Relaxed structures: AuSnSb

One point defect at a time was put into AuSnSb: Sb vacancy; Sn-on-Au antisite; Sb interstitial. The perfect cell has 27 atoms. Its lattice was held, and the atoms relaxed.

AuSnSb (P3m1), relaxed in r2SCAN:
{"group": "P3m1", "cell": {"a": 4.132, "c": 5.074}, "sites": [["Au", "1a", 0, 0, 0.0026], ["Sb", "1b", "1/3", "2/3", 0.7167], ["Sn", "1c", "2/3", "1/3", 0.2945]]}

AuSnSb (P3m1), relaxed in PBEsol:
{"group": "P3m1", "cell": {"a": 4.104, "c": 5.026}, "sites": [["Au", "1a", 0, 0, 0.9981], ["Sb", "1b", "1/3", "2/3", 0.2823], ["Sn", "1c", "2/3", "1/3", 0.7059]]}

A neutral Sb vacancy in AuSnSb (P3m1), 27-atom cell, relaxed in r2SCAN:
{"group": "R3m", "cell": {"a": 12.396, "c": 15.223}, "sites": [["Au", "9b", 0.2176, 0.1088, 0.4415], ["Au", "9b", 0.2203, 0.4407, 0.4477], ["Au", "9b", 0.2209, 0.1104, 0.1069], ["Sb", "3a", 0, 0, 0.5449], ["Sb", "3a", 0, 0, 0.8677], ["Sb", "18c", 0.0109, 0.3432, 0.872], ["Sn", "9b", 0.1028, 0.5514, 0.0123], ["Sn", "9b", 0.106, 0.2119, 0.6796], ["Sn", "9b", 0.109, 0.2181, 0.0152]]}

A neutral Sb vacancy in AuSnSb (P3m1), 27-atom cell, relaxed in PBEsol:
{"group": "R3m", "cell": {"a": 12.312, "c": 15.079}, "sites": [["Au", "9b", 0.107, 0.5535, 0.2191], ["Au", "9b", 0.109, 0.2181, 0.8915], ["Au", "9b", 0.1099, 0.2199, 0.2251], ["Sb", "3a", 0, 0, 0.4649], ["Sb", "3a", 0, 0, 0.7907], ["Sb", "18c", 0.0006, 0.3258, 0.1286], ["Sn", "9b", 0.215, 0.1075, 0.6528], ["Sn", "9b", 0.2185, 0.1093, 0.3184], ["Sn", "9b", 0.2196, 0.4391, 0.6547]]}

A neutral Sn-on-Au antisite in AuSnSb (P3m1), 27-atom cell, relaxed in r2SCAN:
{"group": "R3m", "cell": {"a": 12.396, "c": 15.223}, "sites": [["Au", "3a", 0, 0, 0.0015], ["Au", "3a", 0, 0, 0.662], ["Au", "18c", 0.0006, 0.3336, 0.6663], ["Sb", "9b", 0.1004, 0.5502, 0.0992], ["Sb", "9b", 0.1104, 0.2209, 0.7596], ["Sb", "9b", 0.1104, 0.2209, 0.0969], ["Sn", "3a", 0, 0, 0.3344], ["Sn", "9b", 0.2124, 0.4249, 0.8948], ["Sn", "9b", 0.2195, 0.1097, 0.9039], ["Sn", "9b", 0.2213, 0.4427, 0.2332]]}

A neutral Sn-on-Au antisite in AuSnSb (P3m1), 27-atom cell, relaxed in PBEsol:
{"group": "R3m", "cell": {"a": 12.312, "c": 15.079}, "sites": [["Au", "3a", 0, 0, 0.3392], ["Au", "3a", 0, 0, 0.9982], ["Au", "18c", 0.0003, 0.334, 0.6666], ["Sb", "9b", 0.2165, 0.433, 0.2342], ["Sb", "9b", 0.2193, 0.1097, 0.2413], ["Sb", "9b", 0.2209, 0.1104, 0.9034], ["Sn", "3a", 0, 0, 0.667], ["Sn", "9b", 0.0909, 0.5455, 0.4379], ["Sn", "9b", 0.1083, 0.5542, 0.0998], ["Sn", "9b", 0.1096, 0.2193, 0.0958]]}

A neutral Sb interstitial in AuSnSb (P3m1), 27-atom cell, relaxed in r2SCAN:
{"group": "R3m", "cell": {"a": 12.396, "c": 15.223}, "sites": [["Au", "3a", 0, 0, 0.3328], ["Au", "3a", 0, 0, 0.6711], ["Au", "3a", 0, 0, 0.8579], ["Au", "18c", 0.0038, 0.3371, 0.0063], ["Sb", "3a", 0, 0, 0.0327], ["Sb", "9b", 0.0923, 0.5461, 0.7748], ["Sb", "9b", 0.1005, 0.5502, 0.4335], ["Sb", "9b", 0.11, 0.2201, 0.4315], ["Sn", "9b", 0.2044, 0.4088, 0.5721], ["Sn", "9b", 0.2188, 0.1094, 0.5804], ["Sn", "9b", 0.2202, 0.4404, 0.9058]]}

A neutral Sb interstitial in AuSnSb (P3m1), 27-atom cell, relaxed in PBEsol:
{"group": "R3m", "cell": {"a": 12.312, "c": 15.079}, "sites": [["Au", "3a", 0, 0, 0.1461], ["Au", "3a", 0, 0, 0.3317], ["Au", "3a", 0, 0, 0.6724], ["Au", "18c", 0.0045, 0.3375, 0.3312], ["Sb", "3a", 0, 0, 0.9702], ["Sb", "9b", 0.2112, 0.4224, 0.5627], ["Sb", "9b", 0.2165, 0.4331, 0.9043], ["Sb", "9b", 0.2176, 0.1088, 0.5728], ["Sn", "9b", 0.0764, 0.5382, 0.7653], ["Sn", "9b", 0.1079, 0.5539, 0.4321], ["Sn", "9b", 0.1089, 0.2178, 0.4237]]}
